Relaxed structures: BaFeO3

Biaxial strain was applied to BaFeO3 in the (001) plane. Positive strain is tensile. The atoms and the rest of the lattice relaxed, so that the only stress is the imposed one.

BaFeO3 (Pm-3m), spin-polarized, relaxed in LDA+U (VASP):
{"group": "Pm-3m", "cell": {"a": 3.883}, "sites": [["Ba", "1a", 0, 0, 0], ["Fe", "1b", 0.5, 0.5, 0.5], ["O", "3c", 0, 0.5, 0.5]]}

BaFeO3 (Pm-3m), spin-polarized, relaxed in BEEF-vdW (VASP):
{"group": "Pm-3m", "cell": {"a": 3.976}, "sites": [["Ba", "1a", 0, 0, 0], ["Fe", "1b", 0.5, 0.5, 0.5], ["O", "3c", 0, 0.5, 0.5]]}

BaFeO3 (Pm-3m), -0.75% biaxial strain in the (001) plane, spin-polarized, relaxed in PBEsol (our DFT code):
{"group": "P4/mmm", "cell": {"a": 3.855, "c": 3.909}, "sites": [["Ba", "1a", 0, 0, 0], ["Fe", "1d", 0.5, 0.5, 0.5], ["O", "1c", 0.5, 0.5, 0], ["O", "2e", 0, 0.5, 0.5]]}

BaFeO3 (Pm-3m), -0.75% biaxial strain in the (001) plane, spin-polarized, relaxed in LDA+U (VASP):
{"group": "P4/mmm", "cell": {"a": 3.854, "c": 3.908}, "sites": [["Ba", "1a", 0, 0, 0], ["Fe", "1d", 0.5, 0.5, 0.5], ["O", "1c", 0.5, 0.5, 0], ["O", "2e", 0, 0.5, 0.5]]}

BaFeO3 (Pm-3m), -0.75% biaxial strain in the (001) plane, spin-polarized, relaxed in BEEF-vdW (VASP):
{"group": "P4/mmm", "cell": {"a": 3.946, "c": 4.002}, "sites": [["Ba", "1a", 0, 0, 0], ["Fe", "1d", 0.5, 0.5, 0.5], ["O", "1c", 0.5, 0.5, 0], ["O", "2e", 0, 0.5, 0.5]]}

BaFeO3 (Pm-3m), -0.75% biaxial strain in the (001) plane, spin-polarized, relaxed in r2SCAN (VASP):
{"group": "P4/mmm", "cell": {"a": 3.911, "c": 3.971}, "sites": [["Ba", "1a", 0, 0, 0], ["Fe", "1d", 0.5, 0.5, 0.5], ["O", "1c", 0.5, 0.5, 0], ["O", "2e", 0, 0.5, 0.5]]}

BaFeO3 (Pm-3m), -0.75% biaxial strain in the (001) plane, spin-polarized, relaxed in HSE06 (our DFT code):
{"group": "P4/mmm", "cell": {"a": 3.911, "c": 3.966}, "sites": [["Ba", "1a", 0, 0, 0], ["Fe", "1d", 0.5, 0.5, 0.5], ["O", "1c", 0.5, 0.5, 0], ["O", "2e", 0, 0.5, 0.5]]}

BaFeO3 (Pm-3m), -1.5% biaxial strain in the (001) plane, spin-polarized, relaxed in PBEsol (our DFT code):
{"group": "P4/mmm", "cell": {"a": 3.826, "c": 3.934}, "sites": [["Ba", "1a", 0, 0, 0], ["Fe", "1d", 0.5, 0.5, 0.5], ["O", "1c", 0.5, 0.5, 0], ["O", "2e", 0, 0.5, 0.5]]}

BaFeO3 (Pm-3m), -1.5% biaxial strain in the (001) plane, spin-polarized, relaxed in LDA+U (VASP):
{"group": "P4/mmm", "cell": {"a": 3.825, "c": 3.934}, "sites": [["Ba", "1a", 0, 0, 0], ["Fe", "1d", 0.5, 0.5, 0.5], ["O", "1c", 0.5, 0.5, 0], ["O", "2e", 0, 0.5, 0.5]]}

BaFeO3 (Pm-3m), -1.5% biaxial strain in the (001) plane, spin-polarized, relaxed in BEEF-vdW (VASP):
{"group": "P4/mmm", "cell": {"a": 3.916, "c": 4.03}, "sites": [["Ba", "1a", 0, 0, 0], ["Fe", "1d", 0.5, 0.5, 0.5], ["O", "1c", 0.5, 0.5, 0], ["O", "2e", 0, 0.5, 0.5]]}

BaFeO3 (Pm-3m), -1.5% biaxial strain in the (001) plane, spin-polarized, relaxed in r2SCAN (VASP):
{"group": "P4/mmm", "cell": {"a": 3.882, "c": 4.0}, "sites": [["Ba", "1a", 0, 0, 0], ["Fe", "1d", 0.5, 0.5, 0.5], ["O", "1c", 0.5, 0.5, 0], ["O", "2e", 0, 0.5, 0.5]]}

BaFeO3 (Pm-3m), -1.5% biaxial strain in the (001) plane, spin-polarized, relaxed in HSE06 (our DFT code):
{"group": "P4/mmm", "cell": {"a": 3.881, "c": 3.993}, "sites": [["Ba", "1a", 0, 0, 0], ["Fe", "1d", 0.5, 0.5, 0.5], ["O", "1c", 0.5, 0.5, 0], ["O", "2e", 0, 0.5, 0.5]]}

BaFeO3 (Pm-3m), -2.25% biaxial strain in the (001) plane, spin-polarized, relaxed in PBEsol (our DFT code):
{"group": "P4/mmm", "cell": {"a": 3.797, "c": 3.961}, "sites": [["Ba", "1a", 0, 0, 0], ["Fe", "1d", 0.5, 0.5, 0.5], ["O", "1c", 0.5, 0.5, 0], ["O", "2e", 0, 0.5, 0.5]]}

BaFeO3 (Pm-3m), -2.25% biaxial strain in the (001) plane, spin-polarized, relaxed in LDA+U (VASP):
{"group": "P4/mmm", "cell": {"a": 3.796, "c": 3.961}, "sites": [["Ba", "1a", 0, 0, 0], ["Fe", "1d", 0.5, 0.5, 0.5], ["O", "1c", 0.5, 0.5, 0], ["O", "2e", 0, 0.5, 0.5]]}

BaFeO3 (Pm-3m), -2.25% biaxial strain in the (001) plane, spin-polarized, relaxed in BEEF-vdW (VASP):
{"group": "P4/mmm", "cell": {"a": 3.886, "c": 4.06}, "sites": [["Ba", "1a", 0, 0, 0], ["Fe", "1d", 0.5, 0.5, 0.5], ["O", "1c", 0.5, 0.5, 0], ["O", "2e", 0, 0.5, 0.5]]}

BaFeO3 (Pm-3m), -2.25% biaxial strain in the (001) plane, spin-polarized, relaxed in r2SCAN (VASP):
{"group": "P4/mmm", "cell": {"a": 3.852, "c": 4.028}, "sites": [["Ba", "1a", 0, 0, 0], ["Fe", "1d", 0.5, 0.5, 0.5], ["O", "1c", 0.5, 0.5, 0], ["O", "2e", 0, 0.5, 0.5]]}

BaFeO3 (Pm-3m), -2.25% biaxial strain in the (001) plane, spin-polarized, relaxed in HSE06 (our DFT code):
{"group": "P4/mmm", "cell": {"a": 3.851, "c": 4.023}, "sites": [["Ba", "1a", 0, 0, 0], ["Fe", "1d", 0.5, 0.5, 0.5], ["O", "1c", 0.5, 0.5, 0], ["O", "2e", 0, 0.5, 0.5]]}

BaFeO3 (Pm-3m), -2.25% biaxial strain in the (001) plane, other dimensions held, spin-polarized, relaxed in PBEsol (our DFT code):
{"group": "P4/mmm", "cell": {"a": 3.797, "c": 3.884}, "sites": [["Ba", "1a", 0, 0, 0], ["Fe", "1d", 0.5, 0.5, 0.5], ["O", "1c", 0.5, 0.5, 0], ["O", "2e", 0, 0.5, 0.5]]}

BaFeO3 (Pm-3m), -2.25% biaxial strain in the (001) plane, other dimensions held, spin-polarized, relaxed in LDA+U (VASP):
{"group": "P4/mmm", "cell": {"a": 3.796, "c": 3.883}, "sites": [["Ba", "1a", 0, 0, 0], ["Fe", "1d", 0.5, 0.5, 0.5], ["O", "1c", 0.5, 0.5, 0], ["O", "2e", 0, 0.5, 0.5]]}

BaFeO3 (Pm-3m), -2.25% biaxial strain in the (001) plane, other dimensions held, spin-polarized, relaxed in BEEF-vdW (VASP):
{"group": "P4/mmm", "cell": {"a": 3.886, "c": 3.976}, "sites": [["Ba", "1a", 0, 0, 0], ["Fe", "1d", 0.5, 0.5, 0.5], ["O", "1c", 0.5, 0.5, 0], ["O", "2e", 0, 0.5, 0.5]]}

BaFeO3 (Pm-3m), -2.25% biaxial strain in the (001) plane, other dimensions held, spin-polarized, relaxed in r2SCAN (VASP):
{"group": "P4/mmm", "cell": {"a": 3.852, "c": 3.941}, "sites": [["Ba", "1a", 0, 0, 0], ["Fe", "1d", 0.5, 0.5, 0.5], ["O", "1c", 0.5, 0.5, 0], ["O", "2e", 0, 0.5, 0.5]]}

BaFeO3 (Pm-3m), -2.25% biaxial strain in the (001) plane, other dimensions held, spin-polarized, relaxed in HSE06 (our DFT code):
{"group": "P4/mmm", "cell": {"a": 3.851, "c": 3.94}, "sites": [["Ba", "1a", 0, 0, 0], ["Fe", "1d", 0.5, 0.5, 0.5], ["O", "1c", 0.5, 0.5, 0], ["O", "2e", 0, 0.5, 0.5]]}
